Relaxed structures: Cd3ZnS4

One point defect at a time was put into Cd3ZnS4: Cd vacancy (site 1 of 2); O interstitial. The perfect cell has 32 atoms. Its lattice was held, and the atoms relaxed.

Cd3ZnS4 (Amm2), relaxed in r2SCAN+D3(BJ):
{"group": "Amm2", "cell": {"a": 4.033, "b": 8.104, "c": 11.489}, "sites": [["Cd", "2b", 0.5, 0, 0.998], ["Cd", "4d", 0, 0.2466, 0.7499], ["S", "2a", 0, 0, 0.1257], ["S", "2a", 0, 0, 0.6124], ["S", "4e", 0.5, 0.2365, 0.382], ["Zn", "2b", 0.5, 0, 0.5001]]}

A neutral Cd vacancy (site 1 of 2) in Cd3ZnS4 (Amm2), 32-atom cell, spin-polarized, relaxed in r2SCAN:
31
Lattice="0 -8.1477 0 8.1067 -4.0738 5.7733 -8.1067 4.0738 5.7733" pbc="T T T"
S 0 -4.091 1.3
S 0 -0.004 1.455
Cd 0 -6.087 2.898
Cd 0 -2.076 2.886
S 6.083 -10.122 4.41
S -2.047 -6.152 4.425
S 2.047 -6.152 4.425
S -6.083 -1.975 4.41
S -2.026 -1.921 4.419
S 2.026 -1.921 4.419
Zn 6.081 -8.17 5.748
Cd -6.116 -4.17 5.686
Cd 6.116 -4.17 5.686
Zn -6.081 -0.022 5.748
Zn 1.999 -8.115 5.763
Zn -1.999 0.032 5.763
Cd -1.951 -4.023 5.858
Cd 1.951 -4.023 5.858
S 0 -8.04 7.003
S 4.05 -8.159 7.059
S -4.05 -0.011 7.059
S -4.089 -4.091 7.199
S 4.089 -4.091 7.199
S 0 -3.893 7.413
Cd 0 -6.097 8.625
Cd 4.052 -6.152 8.658
Cd -3.999 -2.029 8.664
Cd 3.999 -2.029 8.664
Cd -4.052 1.996 8.658
S -1.962 -2.224 10.136
S 1.962 -2.224 10.136

A neutral Cd vacancy (site 1 of 2) in Cd3ZnS4 (Amm2), 32-atom cell, spin-polarized, relaxed in PBEsol (doubtful):
31
Lattice="0 -8.0764 0 8.0455 -4.0382 5.7219 -8.0455 4.0382 5.7219" pbc="T T T"
S 0 -4.05 1.284
S 0 -0.002 1.429
Cd 0 -6.027 2.866
Cd 0 -2.056 2.861
S 6.047 -10.033 4.37
S -2.024 -6.1 4.385
S 2.024 -6.1 4.385
S -6.047 -1.957 4.37
S -2.014 -1.909 4.377
S 2.014 -1.909 4.377
Cd -6.059 -4.159 5.62
Cd 6.059 -4.159 5.62
Zn 6.018 -8.065 5.688
Zn 1.963 -8.046 5.732
Zn -6.018 0.011 5.688
Zn -1.963 0.031 5.732
Cd -1.918 -3.998 5.812
Cd 1.918 -3.998 5.812
S 4.011 -8.094 7.007
S 0 -8.028 6.986
S -4.011 -0.017 7.007
S -4.052 -4.046 7.135
S 4.052 -4.046 7.135
S 0 -3.816 7.365
Cd 0 -6.039 8.516
Cd 4.011 -6.095 8.58
Cd -3.953 -2.011 8.617
Cd 3.953 -2.011 8.617
Cd -4.011 1.981 8.58
S -1.892 -2.203 10.003
S 1.892 -2.203 10.003

A neutral Cd vacancy (site 1 of 2) in Cd3ZnS4 (Amm2), 32-atom cell, spin-polarized, relaxed in r2SCAN+D3(BJ):
31
Lattice="0 -8.1042 0 8.0663 -4.0521 5.7443 -8.0663 4.0521 5.7443" pbc="T T T"
S 0 -4.069 1.287
S 0 -0.002 1.444
Cd 0 -6.051 2.886
Cd 0 -2.068 2.87
S 6.055 -10.068 4.381
S -2.031 -6.115 4.418
S 2.031 -6.115 4.418
S -6.055 -1.964 4.381
S -2.015 -1.909 4.401
S 2.015 -1.909 4.401
Cd -6.092 -4.162 5.635
Cd 6.092 -4.162 5.635
Zn 6.052 -8.117 5.707
Zn -6.052 -0.013 5.707
Zn 1.977 -8.074 5.752
Cd -1.933 -3.995 5.848
Cd 1.933 -3.995 5.848
Zn -1.977 0.03 5.752
S 4.035 -8.117 7.019
S 0 -8.044 7.005
S -4.035 -0.013 7.019
S -4.081 -4.066 7.16
S 4.081 -4.066 7.16
S 0 -3.83 7.413
Cd 0 -6.064 8.558
Cd 4.035 -6.121 8.612
Cd -3.982 -2.015 8.631
Cd 3.982 -2.015 8.631
Cd -4.035 1.983 8.612
S -1.918 -2.218 10.047
S 1.918 -2.218 10.047

A neutral O interstitial in Cd3ZnS4 (Amm2), 32-atom cell, relaxed in r2SCAN:
33
Lattice="0 -8.1477 0 8.1067 -4.0738 5.7733 -8.1067 4.0738 5.7733" pbc="T T T"
S -0.001 -4.09 1.242
S -0.057 -8.102 1.376
Cd -0.115 -2.049 2.75
Cd -0.018 -6.074 2.857
Cd -4.065 -1.947 2.902
Cd -4.004 1.919 3.01
S 1.893 -1.94 4.247
S 6.004 -10.049 4.33
S 2.001 -6.188 4.393
S 6.079 -6.199 4.354
S -2.04 -1.881 4.402
S -6.097 1.944 4.402
S -1.97 -6.228 4.472
Zn 1.711 -8.159 5.585
Zn 6.149 -8.14 5.675
Cd -6.118 -4.034 5.701
Cd -2.056 -4.032 5.716
Cd 1.968 -3.99 5.697
Cd 6.032 -4.042 5.673
Zn -6.106 0.006 5.737
Zn -2.107 0.001 5.806
O 3.022 -8.716 6.876
S -4.124 -0.007 7.055
S -0.144 0.02 7.065
S -4.094 -4.044 7.166
S -0.03 -4.037 7.189
S 4.011 -4.034 7.153
S 4.472 -8.16 7.352
Cd -0.059 -6.104 8.599
Cd -4.077 -2.019 8.642
Cd 0.023 -1.978 8.613
Cd -4.136 2.04 8.588
S 1.974 -5.976 10.119

A neutral O interstitial in Cd3ZnS4 (Amm2), 32-atom cell, relaxed in PBEsol:
33
Lattice="0 -8.0764 0 8.0455 -4.0382 5.7219 -8.0455 4.0382 5.7219" pbc="T T T"
S 0.002 -4.055 1.229
S -0.061 -8.03 1.36
Cd -0.126 -2.034 2.718
Cd -0.008 -6.018 2.824
Cd -3.938 1.885 3.015
S 1.864 -1.916 4.195
S 5.951 -9.961 4.292
S 1.988 -6.103 4.347
S 6.035 -6.14 4.319
S -1.923 -6.171 4.449
S -2.033 -1.87 4.355
S -6.039 1.931 4.359
Zn 1.683 -8.064 5.512
Zn 6.101 -8.066 5.637
Cd 5.976 -4.002 5.627
Cd -6.074 -3.999 5.653
Cd -2.04 -3.99 5.675
Cd 1.951 -3.93 5.654
Zn -6.056 0.007 5.684
Zn -2.089 -0.007 5.763
O 3.009 -8.689 6.744
S -4.091 -0.004 6.996
S -0.136 0.021 7.009
S -4.066 -4.005 7.105
S -0.031 -3.997 7.133
S 3.976 -4.001 7.099
S 4.421 -8.121 7.292
Cd -0.068 -6.048 8.53
Cd 0.027 -1.958 8.546
Cd -4.111 2.024 8.515
Cd 4.002 -5.989 8.591
Cd -4.041 -1.996 8.567
S 1.954 -5.926 10.027

A neutral O interstitial in Cd3ZnS4 (Amm2), 32-atom cell, relaxed in r2SCAN+D3(BJ):
33
Lattice="0 -8.1042 0 8.0663 -4.0521 5.7443 -8.0663 4.0521 5.7443" pbc="T T T"
S -0.003 -4.073 1.235
S -0.056 -8.054 1.37
Cd -0.122 -2.04 2.729
Cd -0.01 -6.039 2.85
Cd 4.014 -6.059 2.859
Cd -3.98 1.905 3.001
S 1.879 -1.926 4.219
S 5.97 -9.995 4.303
S 6.056 -6.167 4.333
S 2 -6.156 4.38
S -2.034 -1.865 4.375
S -6.063 1.932 4.385
S -1.954 -6.195 4.455
Zn 1.7 -8.119 5.561
Zn 6.115 -8.1 5.644
Cd 6.005 -4.018 5.64
Cd -6.088 -4.01 5.67
Cd -2.045 -4.004 5.683
Cd 1.959 -3.962 5.665
Zn -6.078 0.003 5.711
Zn -2.101 0 5.78
O 3 -8.682 6.857
S -4.107 -0.01 7.02
S -0.146 0.018 7.03
S -4.073 -4.02 7.129
S 3.992 -4.01 7.112
S -0.03 -4.012 7.152
S 4.453 -8.119 7.317
Cd -4.119 2.027 8.54
Cd -0.061 -6.072 8.552
Cd 4.016 -5.989 8.625
Cd 0.032 -1.965 8.572
S 1.961 -5.942 10.064
